Relaxed structures: MgZn2O3

Biaxial strain was applied to MgZn2O3 in the (0001) plane. Positive strain is tensile. Indices refer to the conventional cell of the ordered crystal (P3m1). On the cubic axes of the simpler crystal in which Mg and Zn aren't told apart, (0001) is of the type {111}. The atoms and the rest of the lattice relaxed, so that the only stress is the imposed one.

MgZn2O3 (P3m1), +1.5% biaxial strain in the (0001) plane, relaxed in r2SCAN (VASP):
{"group": "P3m1", "cell": {"a": 3.276, "c": 7.787}, "sites": [["Mg", "1a", 0, 0, 0.996], ["O", "1a", 0, 0, 0.2497], ["O", "1b", "1/3", "2/3", 0.5859], ["O", "1c", "2/3", "1/3", 0.9207], ["Zn", "1b", "1/3", "2/3", 0.3317], ["Zn", "1c", "2/3", "1/3", 0.666]]}

MgZn2O3 (P3m1), +1.5% biaxial strain in the (0001) plane, relaxed in PBEsol (Quantum ESPRESSO):
{"group": "P3m1", "cell": {"a": 3.275, "c": 7.765}, "sites": [["Mg", "1a", 0, 0, 0.9955], ["O", "1a", 0, 0, 0.2508], ["O", "1b", "1/3", "2/3", 0.5861], ["O", "1c", "2/3", "1/3", 0.9202], ["Zn", "1b", "1/3", "2/3", 0.3316], ["Zn", "1c", "2/3", "1/3", 0.6657]]}

MgZn2O3 (P3m1), +4.5% biaxial strain in the (0001) plane, relaxed in r2SCAN (VASP):
{"group": "P3m1", "cell": {"a": 3.373, "c": 7.611}, "sites": [["Mg", "1a", 0, 0, 0.9931], ["O", "1a", 0, 0, 0.2536], ["O", "1b", "1/3", "2/3", 0.5895], ["O", "1c", "2/3", "1/3", 0.9234], ["Zn", "1b", "1/3", "2/3", 0.3283], ["Zn", "1c", "2/3", "1/3", 0.6621]]}

MgZn2O3 (P3m1), +4.5% biaxial strain in the (0001) plane, relaxed in PBEsol (Quantum ESPRESSO):
{"group": "P3m1", "cell": {"a": 3.372, "c": 7.587}, "sites": [["Mg", "1a", 0, 0, 0.9924], ["O", "1a", 0, 0, 0.2547], ["O", "1b", "1/3", "2/3", 0.5898], ["O", "1c", "2/3", "1/3", 0.923], ["Zn", "1b", "1/3", "2/3", 0.3283], ["Zn", "1c", "2/3", "1/3", 0.6617]]}

MgZn2O3 (P3m1), +4.5% biaxial strain in the (0001) plane, other dimensions held, relaxed in r2SCAN (VASP):
{"group": "P3m1", "cell": {"a": 3.373, "c": 7.875}, "sites": [["Mg", "1a", 0, 0, 0.9952], ["O", "1a", 0, 0, 0.2507], ["O", "1b", "1/3", "2/3", 0.5868], ["O", "1c", "2/3", "1/3", 0.9207], ["Zn", "1b", "1/3", "2/3", 0.3314], ["Zn", "1c", "2/3", "1/3", 0.6652]]}

MgZn2O3 (P3m1), +4.5% biaxial strain in the (0001) plane, other dimensions held, relaxed in PBEsol (Quantum ESPRESSO):
{"group": "P3m1", "cell": {"a": 3.372, "c": 7.858}, "sites": [["Mg", "1a", 0, 0, 0.9948], ["O", "1a", 0, 0, 0.252], ["O", "1b", "1/3", "2/3", 0.5869], ["O", "1c", "2/3", "1/3", 0.9198], ["Zn", "1b", "1/3", "2/3", 0.3317], ["Zn", "1c", "2/3", "1/3", 0.6648]]}
